Relaxed structures: FeCo3Ga2

Films of FeCo3Ga2 with (101) faces were cut to different thicknesses. Each has the bulk's composition, and bare surfaces. Indices refer to the conventional cell of the ordered crystal (P4/mmm). On the cubic axes of the simpler crystal in which Fe and Ga aren't told apart, (101) is of the type {310}. The in-plane lattice was held at the bulk's, and all atoms relaxed.

The (101) surface of FeCo3Ga2 (P4/mmm), 5.4 Å film, spin-polarized, relaxed in r2SCAN:
12
Lattice="8.9091 0 0 0 2.8765 0 0 0 17.523" pbc="T T F"
Co 0.611 1.438 6.423
Ga 5.29 0 6.676
Fe 7.928 0 7.376
Co 3.573 1.438 7.548
Ga 1.686 0 8.038
Co 6.263 1.438 8.414
Co 8.833 1.438 9.109
Ga 4.501 0 9.485
Co 2.613 1.438 9.974
Fe 7.168 0 10.147
Ga 0.896 0 10.847
Co 5.575 1.438 11.1

The (101) surface of FeCo3Ga2 (P4/mmm), 5.4 Å film, spin-polarized, relaxed in PBEsol:
12
Lattice="8.9016 0 0 0 2.8402 0 0 0 17.523" pbc="T T F"
Co 0.485 1.42 6.484
Ga 5.332 0 6.694
Fe 7.857 0 7.377
Co 3.73 1.42 7.663
Ga 1.78 0 7.94
Co 6.234 1.42 8.476
Co 8.849 1.42 9.047
Ga 4.401 0 9.583
Co 2.452 1.42 9.86
Fe 7.226 0 10.146
Ga 0.85 0 10.829
Co 5.696 1.42 11.039

The (101) surface of FeCo3Ga2 (P4/mmm), 8.1 Å film, spin-polarized, relaxed in r2SCAN:
18
Lattice="8.9091 0 0 0 2.8765 0 0 0 20.2146" pbc="T T F"
Ga 5.248 0 6.546
Co 0.927 1.438 6.553
Co 3.448 1.438 7.335
Fe 8.037 0 7.369
Ga 1.753 0 8.322
Co 6.273 1.438 8.267
Ga 4.467 0 9.235
Co 8.806 1.438 9.152
Fe 7.094 0 10.107
Co 2.64 1.438 10.107
Ga 0.812 0 10.98
Co 5.382 1.438 11.063
Ga 3.526 0 11.893
Co 7.915 1.438 11.948
Fe 6.152 0 12.846
Co 1.831 1.438 12.88
Ga 0.031 0 13.669
Co 4.353 1.438 13.662

The (101) surface of FeCo3Ga2 (P4/mmm), 8.1 Å film, spin-polarized, relaxed in PBEsol:
18
Lattice="8.9016 0 0 0 2.8402 0 0 0 20.2146" pbc="T T F"
Ga 5.29 0 6.61
Co 0.726 1.42 6.634
Fe 7.975 0 7.342
Co 3.62 1.42 7.521
Ga 1.797 0 8.229
Co 6.27 1.42 8.34
Co 8.807 1.42 9.134
Ga 4.469 0 9.299
Fe 7.088 0 10.107
Co 2.637 1.42 10.107
Ga 0.805 0 10.916
Co 5.369 1.42 11.08
Co 7.906 1.42 11.874
Ga 3.477 0 11.986
Co 1.655 1.42 12.693
Fe 6.202 0 12.872
Ga 8.887 0 13.604
Co 4.549 1.42 13.58

The (101) surface of FeCo3Ga2 (P4/mmm), 10.8 Å film, spin-polarized, relaxed in r2SCAN:
24
Lattice="8.9091 0 0 0 2.8765 0 0 0 22.9063" pbc="T T F"
Ga 5.249 0 6.505
Co 0.974 1.438 6.551
Co 3.443 1.438 7.3
Fe 8.054 0 7.351
Co 6.272 1.438 8.224
Ga 1.767 0 8.339
Co 8.805 1.438 9.14
Ga 4.466 0 9.215
Fe 7.079 0 10.074
Co 2.653 1.438 10.118
Ga 0.832 0 10.979
Co 5.36 1.438 11.041
Ga 3.54 0 11.928
Co 7.92 1.438 11.866
Fe 6.202 0 12.832
Co 1.719 1.438 12.789
Ga 8.814 0 13.692
Co 4.475 1.438 13.767
Ga 2.604 0 14.567
Co 7.009 1.438 14.683
Fe 5.227 0 15.555
Co 0.928 1.438 15.606
Ga 8.031 0 16.401
Co 3.398 1.438 16.355

The (101) surface of FeCo3Ga2 (P4/mmm), 10.8 Å film, spin-polarized, relaxed in PBEsol:
24
Lattice="8.9016 0 0 0 2.8402 0 0 0 22.9063" pbc="T T F"
Ga 5.288 0 6.6
Co 0.741 1.42 6.654
Fe 7.99 0 7.353
Co 3.602 1.42 7.499
Ga 1.797 0 8.248
Co 6.271 1.42 8.332
Co 8.82 1.42 9.164
Ga 4.457 0 9.261
Fe 7.099 0 10.085
Co 2.626 1.42 10.129
Ga 0.816 0 10.969
Co 5.366 1.42 11.041
Ga 3.552 0 11.938
Co 7.904 1.42 11.865
Fe 6.171 0 12.822
Co 1.742 1.42 12.777
Ga 8.813 0 13.645
Co 4.45 1.42 13.742
Co 6.999 1.42 14.574
Ga 2.571 0 14.658
Co 0.766 1.42 15.407
Fe 5.28 0 15.554
Ga 7.982 0 16.306
Co 3.627 1.42 16.253
